Computed properties of Ir4P4Se3S (R3)

This crystal was derived from RhPSe (P213) by replacing 25% of the Se by S in an ordered pattern, then replacing Rh by Ir.

Method
VASP relaxed the cell in HSE06, with PBE PAW potentials (P, S, Se, Ir), a 450 eV cutoff, Gaussian smearing of 0.02 eV, 25% exact exchange screened at 0.2 1/Å, and energies, forces and stresses corrected to twice the k-points along each axis by r2SCAN's change. That geometry also served for G0W0@PBEsol (VASP).

Computing times, on virtual CPUs of a shared Intel Xeon server
Method | k-points | One run
HSE06 (VASP) | 3×3×3 | 5.2 min on 16 CPUs
r2SCAN (VASP) | 5×5×5 | 5.2 min on 1 CPU
SCAN (VASP) | 5×5×5 | 4.2 min on 2 CPUs
HSEsol (VASP) | 3×3×3 | 6.3 min on 8 CPUs
G0W0@PBEsol (VASP) | 3×3×3 | 19 min on 16 CPUs
evGW0@PBEsol (VASP) | 3×3×3 | 25 min on 16 CPUs
One run is the wall time to compute the 12-atom cell from scratch, at fixed geometry with those k-points, plus any analysis of its bands, orbitals and charges, which differs between methods. Semilocal runs correct the energies, forces and stresses of HSE06 (VASP) and HSEsol (VASP) for a coarse k-mesh, and a single run's time leaves them out.

The G0W0@PBEsol k-mesh misses a band edge, which was reached by a step of 0.18 eV along the r2SCAN bands. Spin-orbit coupling is left out of the properties listed below, though the crystal holds Ir. The formation energy's elemental references include orthorhombic P and the S8 molecule. The HSE06 k-mesh is coarse, which can put its gap about 0.05 eV off.

Structure
data_Ir4P4Se3S
_symmetry_space_group_name_H-M 'R3'
_symmetry_Int_Tables_number 146
_cell_length_a 8.129
_cell_length_b 8.129
_cell_length_c 10.034
_cell_angle_alpha 90
_cell_angle_beta 90
_cell_angle_gamma 120
loop_
_atom_site_label
_atom_site_fract_x
_atom_site_fract_y
_atom_site_fract_z
P1 0 0 0.6093
P2 0.2556 0.2427 0.1288
S1 0 0 0.3896
Se1 0.4094 0.0905 0.2044
Ir1 0 0 0.012
Ir2 0.1806 0.3372 0.3298

Stability
At 0 K, the machine-learned potential PET-OMat-S finds no imaginary vibration at the zone centre.

Properties
Method | Band gap (eV) | Formation energy (eV/atom) | Volume per atom (Å³) | Harmonic-mean electron mass (m_e)
HSE06 | 2.38 | −0.857 | 15.95 | 0.598
G0W0@PBEsol | 1.91 | n/a | n/a | n/a

In HSE06 the gap is indirect; the conduction edge is mainly P p and Se p. The self-consistent evGW0@PBEsol in the program VASP gives a band gap of 1.91 eV.